Relaxed structures: Mn6SnGeC2

In Mn6SnGeC2, every Sn atom was replaced by Si, In or Pb. Each began in the structure of Mn6SnGeC2, and the atoms and the lattice relaxed within its symmetry.

Mn6SnGeC2 (P4/mmm), spin-polarized, relaxed in PBE (Quantum ESPRESSO):
{"group": "P4/mmm", "cell": {"a": 3.839, "c": 7.684}, "sites": [["C", "2h", 0.5, 0.5, 0.2505], ["Ge", "1b", 0, 0, 0.5], ["Mn", "1c", 0.5, 0.5, 0], ["Mn", "1d", 0.5, 0.5, 0.5], ["Mn", "4i", 0, 0.5, 0.2627], ["Sn", "1a", 0, 0, 0]]}
